Relaxed structures: In2Cu2Hf2Se5S

A uniaxial stress strained In2Cu2Hf2Se5S along [100]. Positive strain is tensile. Indices refer to the conventional cell of the ordered crystal (Pm). The atoms and the rest of the lattice relaxed, so that the only stress is the imposed one.

In2Cu2Hf2Se5S (Pm), -3% uniaxial strain along [100], relaxed in r2SCAN (VASP):
{"group": "Pm", "cell": {"a": 8.464, "b": 3.823, "c": 9.413, "beta": 110.29}, "sites": [["Cu", "1a", 0.9185, 0, 0.901], ["Cu", "1b", 0.0779, 0.5, 0.1016], ["Hf", "1a", 0.3058, 0, 0.3342], ["Hf", "1b", 0.6871, 0.5, 0.6642], ["In", "1a", 0.7802, 0, 0.2436], ["In", "1b", 0.2255, 0.5, 0.7675], ["S", "1b", 0.1187, 0.5, 0.3557], ["Se", "1a", 0.2298, 0, 0.0418], ["Se", "1a", 0.4543, 0, 0.6435], ["Se", "1a", 0.8934, 0, 0.635], ["Se", "1b", 0.5427, 0.5, 0.3543], ["Se", "1b", 0.766, 0.5, 0.9577]]}

In2Cu2Hf2Se5S (Pm), -3% uniaxial strain along [100], relaxed in PBEsol (VASP):
{"group": "Pm", "cell": {"a": 8.297, "b": 3.764, "c": 9.184, "beta": 109.66}, "sites": [["Cu", "1a", 0.9177, 0, 0.8985], ["Cu", "1b", 0.0785, 0.5, 0.1044], ["Hf", "1a", 0.3058, 0, 0.3351], ["Hf", "1b", 0.6872, 0.5, 0.6638], ["In", "1a", 0.7887, 0, 0.2479], ["In", "1b", 0.2182, 0.5, 0.7603], ["S", "1b", 0.1147, 0.5, 0.3625], ["Se", "1a", 0.2316, 0, 0.0372], ["Se", "1a", 0.4517, 0, 0.6482], ["Se", "1a", 0.897, 0, 0.6284], ["Se", "1b", 0.5449, 0.5, 0.3508], ["Se", "1b", 0.764, 0.5, 0.963]]}

In2Cu2Hf2Se5S (Pm), -1.5% uniaxial strain along [100], relaxed in r2SCAN (VASP):
{"group": "Pm", "cell": {"a": 8.604, "b": 3.815, "c": 9.311, "beta": 110.31}, "sites": [["Cu", "1a", 0.9189, 0, 0.9022], ["Cu", "1b", 0.0784, 0.5, 0.1015], ["Hf", "1a", 0.3078, 0, 0.3346], ["Hf", "1b", 0.6855, 0.5, 0.6642], ["In", "1a", 0.7845, 0, 0.2478], ["In", "1b", 0.218, 0.5, 0.7591], ["S", "1b", 0.1246, 0.5, 0.3594], ["Se", "1a", 0.2262, 0, 0.0381], ["Se", "1a", 0.4576, 0, 0.6478], ["Se", "1a", 0.888, 0, 0.6324], ["Se", "1b", 0.5401, 0.5, 0.351], ["Se", "1b", 0.7703, 0.5, 0.9619]]}

In2Cu2Hf2Se5S (Pm), -1.5% uniaxial strain along [100], relaxed in PBEsol (VASP):
{"group": "Pm", "cell": {"a": 8.435, "b": 3.754, "c": 9.117, "beta": 109.84}, "sites": [["Cu", "1a", 0.9178, 0, 0.9001], ["Cu", "1b", 0.0791, 0.5, 0.104], ["Hf", "1a", 0.3076, 0, 0.3352], ["Hf", "1b", 0.6857, 0.5, 0.6639], ["In", "1a", 0.792, 0, 0.2515], ["In", "1b", 0.2126, 0.5, 0.7528], ["S", "1b", 0.1197, 0.5, 0.3647], ["Se", "1a", 0.2282, 0, 0.034], ["Se", "1a", 0.4544, 0, 0.6515], ["Se", "1a", 0.8925, 0, 0.6274], ["Se", "1b", 0.5428, 0.5, 0.3481], ["Se", "1b", 0.7677, 0.5, 0.9665]]}

In2Cu2Hf2Se5S (Pm), +1.5% uniaxial strain along [100], relaxed in r2SCAN (VASP):
{"group": "Pm", "cell": {"a": 8.868, "b": 3.8, "c": 9.211, "beta": 110.81}, "sites": [["Cu", "1a", 0.9195, 0, 0.9045], ["Cu", "1b", 0.0797, 0.5, 0.1017], ["Hf", "1a", 0.311, 0, 0.3354], ["Hf", "1b", 0.683, 0.5, 0.664], ["In", "1a", 0.7874, 0, 0.25], ["In", "1b", 0.2093, 0.5, 0.7497], ["S", "1b", 0.134, 0.5, 0.3636], ["Se", "1a", 0.2203, 0, 0.0333], ["Se", "1a", 0.463, 0, 0.6534], ["Se", "1a", 0.8797, 0, 0.6302], ["Se", "1b", 0.5359, 0.5, 0.3466], ["Se", "1b", 0.7772, 0.5, 0.9675]]}

In2Cu2Hf2Se5S (Pm), +1.5% uniaxial strain along [100], relaxed in PBEsol (VASP):
{"group": "Pm", "cell": {"a": 8.695, "b": 3.733, "c": 9.061, "beta": 110.56}, "sites": [["Cu", "1a", 0.918, 0, 0.9023], ["Cu", "1b", 0.0797, 0.5, 0.1035], ["Hf", "1a", 0.3103, 0, 0.3356], ["Hf", "1b", 0.6834, 0.5, 0.6639], ["In", "1a", 0.7951, 0, 0.2544], ["In", "1b", 0.2061, 0.5, 0.7445], ["S", "1b", 0.1278, 0.5, 0.3671], ["Se", "1a", 0.2223, 0, 0.03], ["Se", "1a", 0.4591, 0, 0.6561], ["Se", "1a", 0.8854, 0, 0.6271], ["Se", "1b", 0.5389, 0.5, 0.3446], ["Se", "1b", 0.7738, 0.5, 0.971]]}

In2Cu2Hf2Se5S (Pm), +3% uniaxial strain along [100], relaxed in r2SCAN (VASP):
{"group": "Pm", "cell": {"a": 8.999, "b": 3.794, "c": 9.184, "beta": 111.18}, "sites": [["Cu", "1a", 0.9199, 0, 0.9051], ["Cu", "1b", 0.08, 0.5, 0.1017], ["Hf", "1a", 0.3125, 0, 0.3361], ["Hf", "1b", 0.6819, 0.5, 0.6635], ["In", "1a", 0.788, 0, 0.2496], ["In", "1b", 0.2059, 0.5, 0.7482], ["S", "1b", 0.1383, 0.5, 0.3651], ["Se", "1a", 0.2176, 0, 0.0317], ["Se", "1a", 0.4656, 0, 0.6557], ["Se", "1a", 0.876, 0, 0.6293], ["Se", "1b", 0.5338, 0.5, 0.3447], ["Se", "1b", 0.7805, 0.5, 0.9695]]}

In2Cu2Hf2Se5S (Pm), +3% uniaxial strain along [100], relaxed in PBEsol (VASP):
{"group": "Pm", "cell": {"a": 8.823, "b": 3.725, "c": 9.045, "beta": 110.97}, "sites": [["Cu", "1a", 0.9184, 0, 0.9031], ["Cu", "1b", 0.0798, 0.5, 0.1033], ["Hf", "1a", 0.3114, 0, 0.3359], ["Hf", "1b", 0.6825, 0.5, 0.6635], ["In", "1a", 0.7956, 0, 0.2549], ["In", "1b", 0.2037, 0.5, 0.7421], ["S", "1b", 0.1316, 0.5, 0.3681], ["Se", "1a", 0.2196, 0, 0.0285], ["Se", "1a", 0.4615, 0, 0.6581], ["Se", "1a", 0.8821, 0, 0.6268], ["Se", "1b", 0.5369, 0.5, 0.343], ["Se", "1b", 0.7769, 0.5, 0.9728]]}

In2Cu2Hf2Se5S (Pm), +3% uniaxial strain along [100], other dimensions held, relaxed in r2SCAN (VASP):
{"group": "Pm", "cell": {"a": 8.999, "b": 3.807, "c": 9.285, "beta": 111.08}, "sites": [["Cu", "1a", 0.9197, 0, 0.9048], ["Cu", "1b", 0.0799, 0.5, 0.1015], ["Hf", "1a", 0.3129, 0, 0.3349], ["Hf", "1b", 0.6813, 0.5, 0.6644], ["In", "1a", 0.7897, 0, 0.2489], ["In", "1b", 0.2051, 0.5, 0.7509], ["S", "1b", 0.1384, 0.5, 0.3625], ["Se", "1a", 0.2179, 0, 0.0334], ["Se", "1a", 0.4642, 0, 0.6526], ["Se", "1a", 0.8756, 0, 0.6313], ["Se", "1b", 0.5351, 0.5, 0.3474], ["Se", "1b", 0.7799, 0.5, 0.9674]]}

In2Cu2Hf2Se5S (Pm), +3% uniaxial strain along [100], other dimensions held, relaxed in PBEsol (VASP):
{"group": "Pm", "cell": {"a": 8.823, "b": 3.743, "c": 9.114, "beta": 110.73}, "sites": [["Cu", "1a", 0.9185, 0, 0.9029], ["Cu", "1b", 0.08, 0.5, 0.1034], ["Hf", "1a", 0.3114, 0, 0.3348], ["Hf", "1b", 0.6824, 0.5, 0.6647], ["In", "1a", 0.7958, 0, 0.2546], ["In", "1b", 0.2033, 0.5, 0.7432], ["S", "1b", 0.1321, 0.5, 0.3664], ["Se", "1a", 0.2196, 0, 0.0297], ["Se", "1a", 0.4607, 0, 0.6556], ["Se", "1a", 0.8814, 0, 0.6279], ["Se", "1b", 0.5377, 0.5, 0.3453], ["Se", "1b", 0.7771, 0.5, 0.9715]]}
